Relaxed structures: Ti5Si3

In Ti5Si3, one Si atom in 18 was replaced by Zn or Bi. All runs used one cell of 48 atoms, in which the atoms and the lattice relaxed.

Ti5Si3 (P63/mcm), relaxed in r2SCAN+rVV10:
{"group": "P6_3/mcm", "cell": {"a": 7.433, "c": 5.097}, "sites": [["Si", "6g", 0, 0.3922, 0.75], ["Ti", "4d", "1/3", "2/3", 0], ["Ti", "6g", 0, 0.2502, 0.25]]}

Zn substituting for Si in Ti5Si3 (P63/mcm), 1 in 18, relaxed in r2SCAN:
48
Lattice="3.7275 -6.4457 -5.1224 -7.454 0 -5.1217 3.7275 6.4457 -5.1224" pbc="T T T"
Ti 1.814 0 -14.09
Si 2.923 0 -11.557
Si -1.461 -2.526 -11.538
Ti 0.932 -1.615 -11.52
Ti -1.863 0 -11.524
Ti 5.598 0 -11.49
Ti 0.932 1.615 -11.52
Si -1.461 2.526 -11.538
Ti -0.015 -4.285 -10.253
Ti -0.015 4.285 -10.253
Ti -3.721 -2.152 -10.247
Ti 3.727 -2.144 -10.24
Ti 3.727 2.144 -10.24
Ti -3.721 2.152 -10.247
Si -2.267 -3.927 -8.966
Si 1.459 -2.534 -8.967
Ti -0.933 -1.618 -8.963
Si -2.912 0 -8.981
Ti 1.864 0 -8.967
Ti -0.933 1.618 -8.963
Si 1.459 2.534 -8.967
Si -2.267 3.927 -8.966
Si 4.535 0 -8.944
Ti -0.016 -4.275 -7.671
Ti 3.723 -2.153 -7.685
Ti -3.716 -2.146 -7.687
Ti -3.716 2.146 -7.687
Ti 3.723 2.153 -7.685
Ti -0.016 4.275 -7.671
Si 2.263 -3.926 -6.403
Si -1.461 -2.515 -6.384
Ti 0.938 -1.61 -6.402
Si -4.532 0 -6.379
Ti -1.86 0 -6.432
Si 2.927 0 -6.405
Ti 0.938 1.61 -6.402
Si -1.461 2.515 -6.384
Si 2.263 3.926 -6.403
Ti 2.798 -4.833 -3.844
Si 1.471 -2.526 -3.842
Ti -0.907 -1.616 -3.838
Zn -2.933 0 -3.832
Ti 1.884 0 -3.84
Ti -0.907 1.616 -3.838
Si 1.471 2.526 -3.842
Ti 2.798 4.833 -3.844
Ti 0.929 -1.61 -1.29
Ti 0.929 1.61 -1.29

Zn substituting for Si in Ti5Si3 (P63/mcm), 1 in 18, relaxed in PBEsol:
48
Lattice="3.7058 -6.4095 -5.0794 -7.4108 0 -5.0788 3.7058 6.4095 -5.0794" pbc="T T T"
Ti 1.792 0 -13.972
Si 2.91 0 -11.458
Si -1.454 -2.515 -11.439
Ti 0.924 -1.599 -11.423
Ti -1.844 0 -11.427
Ti 5.572 0 -11.396
Ti 0.924 1.599 -11.423
Si -1.454 2.515 -11.439
Ti -0.014 -4.262 -10.165
Ti -3.7 -2.14 -10.161
Ti 3.706 -2.132 -10.156
Ti -3.7 2.14 -10.161
Ti 3.706 2.132 -10.156
Ti -0.014 4.262 -10.165
Ti -4.626 -4.812 -8.89
Si -2.252 -3.9 -8.89
Si 1.453 -2.523 -8.891
Ti -0.924 -1.603 -8.888
Si -2.9 0 -8.904
Ti 1.846 0 -8.891
Si 4.504 0 -8.871
Ti -0.924 1.603 -8.888
Si 1.453 2.523 -8.891
Si -2.252 3.9 -8.89
Ti -4.626 4.812 -8.89
Ti -0.014 -4.254 -7.608
Ti -3.696 -2.133 -7.621
Ti 3.702 -2.141 -7.621
Ti -3.696 2.133 -7.621
Ti 3.702 2.141 -7.621
Ti -0.014 4.254 -7.608
Si 2.249 -3.899 -6.35
Ti -1.844 0 -6.376
Si 2.914 0 -6.351
Si 2.249 3.899 -6.35
Si -1.455 -2.505 -6.333
Ti 0.929 -1.594 -6.348
Si -4.502 0 -6.327
Ti 0.929 1.594 -6.348
Si -1.455 2.505 -6.333
Si 1.464 -2.516 -3.81
Ti -0.898 -1.603 -3.807
Zn -2.919 0 -3.801
Ti 1.865 0 -3.808
Ti -0.898 1.603 -3.807
Si 1.464 2.516 -3.81
Ti 0.921 -1.595 -1.278
Ti 0.921 1.595 -1.278

Zn substituting for Si in Ti5Si3 (P63/mcm), 1 in 18, relaxed in r2SCAN+rVV10:
48
Lattice="3.7209 -6.4339 -5.1095 -7.4408 0 -5.1087 3.7209 6.4339 -5.1095" pbc="T T T"
Ti 1.808 0 -14.055
Si -1.459 -2.523 -11.508
Ti 0.928 -1.608 -11.49
Ti -1.855 0 -11.495
Si 2.919 0 -11.527
Ti 5.591 0 -11.463
Ti 0.928 1.608 -11.49
Si -1.459 2.523 -11.508
Ti -0.014 -4.279 -10.227
Ti -3.714 -2.149 -10.221
Ti 3.721 -2.14 -10.214
Ti -3.714 2.149 -10.221
Ti 3.721 2.14 -10.214
Ti -0.014 4.279 -10.227
Si -2.908 0 -8.958
Ti -4.646 -4.828 -8.943
Si -2.262 -3.918 -8.943
Si 1.457 -2.532 -8.944
Ti -0.929 -1.612 -8.941
Ti 1.857 0 -8.944
Si 4.525 0 -8.922
Ti -0.929 1.612 -8.941
Si 1.457 2.532 -8.944
Si -2.262 3.918 -8.943
Ti -4.646 4.828 -8.943
Ti -0.015 -4.269 -7.652
Ti -3.71 -2.142 -7.667
Ti 3.717 -2.149 -7.665
Ti -3.71 2.142 -7.667
Ti 3.717 2.149 -7.665
Ti -0.015 4.269 -7.652
Si 2.258 -3.917 -6.388
Si -1.459 -2.512 -6.368
Ti 0.934 -1.604 -6.386
Si -4.523 0 -6.364
Ti -1.853 0 -6.415
Si 2.923 0 -6.389
Ti 0.934 1.604 -6.386
Si -1.459 2.512 -6.368
Si 2.258 3.917 -6.388
Si 1.469 -2.523 -3.832
Ti -0.904 -1.608 -3.828
Zn -2.929 0 -3.822
Ti 1.877 0 -3.831
Ti -0.904 1.608 -3.828
Si 1.469 2.523 -3.832
Ti 0.925 -1.603 -1.286
Ti 0.925 1.603 -1.286

Zn substituting for Si in Ti5Si3 (P63/mcm), 1 in 18, relaxed in HSE06:
48
Lattice="3.7139 -6.417 -5.1079 -7.4254 0 -5.1061 3.7139 6.417 -5.1079" pbc="T T T"
Ti 1.806 0 -14.052
Si -1.456 -2.515 -11.509
Ti 0.927 -1.606 -11.486
Ti -1.853 0 -11.489
Si 2.912 0 -11.534
Ti 0.927 1.606 -11.486
Si -1.456 2.515 -11.509
Ti 5.583 0 -11.448
Ti -0.019 -4.266 -10.227
Ti -3.704 -2.145 -10.216
Ti 3.713 -2.131 -10.209
Ti -3.704 2.145 -10.216
Ti 3.713 2.131 -10.209
Ti -0.019 4.266 -10.227
Si -2.898 0 -8.956
Ti -4.634 -4.817 -8.938
Si -2.257 -3.912 -8.941
Si 1.453 -2.526 -8.945
Ti -0.926 -1.608 -8.936
Ti 1.855 0 -8.941
Si 4.52 0 -8.912
Ti -0.926 1.608 -8.936
Si 1.453 2.526 -8.945
Si -2.257 3.912 -8.941
Ti -4.634 4.817 -8.938
Ti -3.698 -2.139 -7.665
Ti 3.706 -2.145 -7.664
Ti -3.698 2.139 -7.665
Ti 3.706 2.145 -7.664
Ti -0.02 -4.247 -7.645
Ti -0.02 4.247 -7.645
Si 2.254 -3.91 -6.383
Si -1.457 -2.502 -6.357
Ti 0.934 -1.6 -6.386
Si -4.517 0 -6.365
Ti -1.849 0 -6.42
Si 2.918 0 -6.385
Ti 0.934 1.6 -6.386
Si -1.457 2.502 -6.357
Si 2.254 3.91 -6.383
Si 1.468 -2.516 -3.831
Ti -0.895 -1.607 -3.825
Zn -2.917 0 -3.813
Ti 1.878 0 -3.831
Ti -0.895 1.607 -3.825
Si 1.468 2.516 -3.831
Ti 0.922 -1.599 -1.289
Ti 0.922 1.599 -1.289

Bi substituting for Si in Ti5Si3 (P63/mcm), 1 in 18, relaxed in r2SCAN:
48
Lattice="3.7355 -6.4994 -5.139 -7.4718 0 -5.1395 3.7355 6.4994 -5.139" pbc="T T T"
Ti 1.733 0 -14.14
Ti -2.786 -4.843 -11.571
Si -1.469 -2.528 -11.603
Ti 0.938 -1.64 -11.566
Ti -1.876 0 -11.571
Ti 0.938 1.64 -11.566
Si -1.469 2.528 -11.603
Ti -2.786 4.843 -11.571
Si 2.914 0 -11.527
Ti 5.637 0 -11.418
Ti -0.046 -4.25 -10.31
Ti 3.746 -2.161 -10.266
Ti 3.746 2.161 -10.266
Ti -0.046 4.25 -10.31
Si -2.288 -3.951 -8.995
Si 1.453 -2.529 -8.996
Ti -0.947 -1.629 -8.998
Si -2.934 0 -9.035
Ti 1.865 0 -8.981
Si 4.538 0 -8.961
Ti -0.947 1.629 -8.998
Si 1.453 2.529 -8.996
Si -2.288 3.951 -8.995
Ti -0.039 -4.25 -7.672
Ti -3.72 -2.16 -7.714
Ti 3.731 -2.164 -7.711
Ti -3.72 2.16 -7.714
Ti 3.731 2.164 -7.711
Ti -0.039 4.25 -7.672
Ti -1.849 0 -6.567
Si -4.562 0 -6.462
Si 2.275 -3.951 -6.418
Si -1.471 -2.532 -6.389
Ti 0.942 -1.638 -6.413
Si 2.924 0 -6.419
Ti 0.942 1.638 -6.413
Si -1.471 2.532 -6.389
Si 2.275 3.951 -6.418
Ti 3.743 -2.165 -5.148
Ti 3.743 2.165 -5.148
Ti 2.796 -4.874 -3.863
Bi -2.892 0 -3.853
Ti 1.869 0 -3.861
Ti 2.796 4.874 -3.863
Si 1.508 -2.566 -3.85
Ti -0.849 -1.762 -3.839
Ti -0.849 1.762 -3.839
Si 1.508 2.566 -3.85

Bi substituting for Si in Ti5Si3 (P63/mcm), 1 in 18, relaxed in PBEsol:
48
Lattice="3.7138 -6.4616 -5.0962 -7.4286 0 -5.097 3.7138 6.4616 -5.0962" pbc="T T T"
Ti 1.719 0 -14.023
Ti -2.774 -4.821 -11.474
Si -1.463 -2.517 -11.506
Ti 0.93 -1.625 -11.47
Ti -1.858 0 -11.475
Ti 0.93 1.625 -11.47
Si -1.463 2.517 -11.506
Ti -2.774 4.821 -11.474
Si 2.902 0 -11.431
Ti 5.613 0 -11.327
Ti -0.046 -4.226 -10.225
Ti 3.723 -2.15 -10.18
Ti 3.723 2.15 -10.18
Ti -0.046 4.226 -10.225
Si -2.922 0 -8.958
Si -2.273 -3.925 -8.921
Si 1.446 -2.519 -8.92
Ti -0.939 -1.615 -8.924
Ti 1.846 0 -8.906
Si 4.507 0 -8.887
Ti -0.939 1.615 -8.924
Si 1.446 2.519 -8.92
Si -2.273 3.925 -8.921
Ti -3.699 -2.147 -7.65
Ti -3.699 2.147 -7.65
Ti -0.039 -4.226 -7.608
Ti 3.708 -2.153 -7.647
Ti 3.708 2.153 -7.647
Ti -0.039 4.226 -7.608
Ti -1.83 0 -6.509
Si 2.26 -3.925 -6.364
Ti 0.933 -1.624 -6.359
Si -4.531 0 -6.407
Si 2.911 0 -6.367
Ti 0.933 1.624 -6.359
Si 2.26 3.925 -6.364
Si -1.465 -2.52 -6.337
Si -1.465 2.52 -6.337
Ti 3.722 -2.152 -5.106
Ti 3.722 2.152 -5.106
Ti 2.783 -4.852 -3.831
Si 1.502 -2.554 -3.818
Ti -0.841 -1.742 -3.807
Bi -2.881 0 -3.821
Ti 1.847 0 -3.829
Ti -0.841 1.742 -3.807
Si 1.502 2.554 -3.818
Ti 2.783 4.852 -3.831

Bi substituting for Si in Ti5Si3 (P63/mcm), 1 in 18, relaxed in r2SCAN+rVV10:
48
Lattice="3.7287 -6.4873 -5.1256 -7.4582 0 -5.1262 3.7287 6.4873 -5.1256" pbc="T T T"
Ti 1.728 0 -14.103
Si -1.467 -2.525 -11.573
Si -1.467 2.525 -11.573
Ti -2.784 -4.838 -11.54
Ti 0.934 -1.633 -11.536
Ti -1.868 0 -11.541
Si 2.911 0 -11.497
Ti 0.934 1.633 -11.536
Ti -2.784 4.838 -11.54
Ti 5.632 0 -11.392
Ti -0.046 -4.243 -10.283
Ti -0.046 4.243 -10.283
Ti 3.739 -2.158 -10.239
Ti 3.739 2.158 -10.239
Si -2.283 -3.943 -8.972
Si 1.451 -2.527 -8.973
Ti -0.943 -1.622 -8.975
Si -2.931 0 -9.01
Ti 1.856 0 -8.957
Ti -0.943 1.622 -8.975
Si 1.451 2.527 -8.973
Si -2.283 3.943 -8.972
Si 4.528 0 -8.938
Ti -0.039 -4.243 -7.652
Ti -3.713 -2.156 -7.694
Ti 3.724 -2.16 -7.691
Ti -3.713 2.156 -7.694
Ti 3.724 2.16 -7.691
Ti -0.039 4.243 -7.652
Ti -1.84 0 -6.547
Si 2.269 -3.942 -6.402
Si -1.47 -2.529 -6.372
Ti 0.938 -1.631 -6.396
Si -4.552 0 -6.445
Si 2.921 0 -6.402
Ti 0.938 1.631 -6.396
Si -1.47 2.529 -6.372
Si 2.269 3.942 -6.402
Ti 3.736 -2.161 -5.135
Ti 3.736 2.161 -5.135
Ti 2.793 -4.868 -3.853
Ti 1.86 0 -3.851
Ti 2.793 4.868 -3.853
Si 1.506 -2.562 -3.839
Ti -0.846 -1.752 -3.829
Bi -2.89 0 -3.843
Ti -0.846 1.752 -3.829
Si 1.506 2.562 -3.839

Bi substituting for Si in Ti5Si3 (P63/mcm), 1 in 18, relaxed in HSE06:
48
Lattice="3.7209 -6.4702 -5.1199 -7.4415 0 -5.1198 3.7209 6.4702 -5.1199" pbc="T T T"
Ti 1.724 0 -14.083
Si -1.463 -2.519 -11.556
Si -1.463 2.519 -11.556
Ti -2.777 -4.826 -11.529
Ti 0.933 -1.628 -11.522
Ti -1.865 0 -11.528
Si 2.904 0 -11.489
Ti 0.933 1.628 -11.522
Ti -2.777 4.826 -11.529
Ti 5.615 0 -11.377
Ti -0.042 -4.232 -10.268
Ti -0.042 4.232 -10.268
Ti 3.731 -2.151 -10.23
Ti 3.731 2.151 -10.23
Si -2.277 -3.932 -8.964
Si 1.45 -2.522 -8.96
Ti -0.938 -1.618 -8.962
Si -2.919 0 -8.999
Ti 1.852 0 -8.95
Ti -0.938 1.618 -8.962
Si 1.45 2.522 -8.96
Si -2.277 3.932 -8.964
Si 4.521 0 -8.926
Ti -3.705 -2.15 -7.684
Ti 3.719 -2.155 -7.682
Ti -3.705 2.15 -7.684
Ti 3.719 2.155 -7.682
Ti -0.04 -4.232 -7.647
Ti -0.04 4.232 -7.647
Ti -1.838 0 -6.538
Si 2.265 -3.932 -6.398
Si -1.466 -2.522 -6.365
Ti 0.937 -1.625 -6.387
Si -4.542 0 -6.434
Si 2.915 0 -6.398
Ti 0.937 1.625 -6.387
Si -1.466 2.522 -6.365
Si 2.265 3.932 -6.398
Ti 3.725 -2.154 -5.128
Ti 3.725 2.154 -5.128
Ti 2.787 -4.855 -3.848
Si 1.502 -2.554 -3.835
Ti -0.846 -1.749 -3.826
Bi -2.887 0 -3.837
Ti 1.863 0 -3.849
Ti -0.846 1.749 -3.826
Si 1.502 2.554 -3.835
Ti 2.787 4.855 -3.848
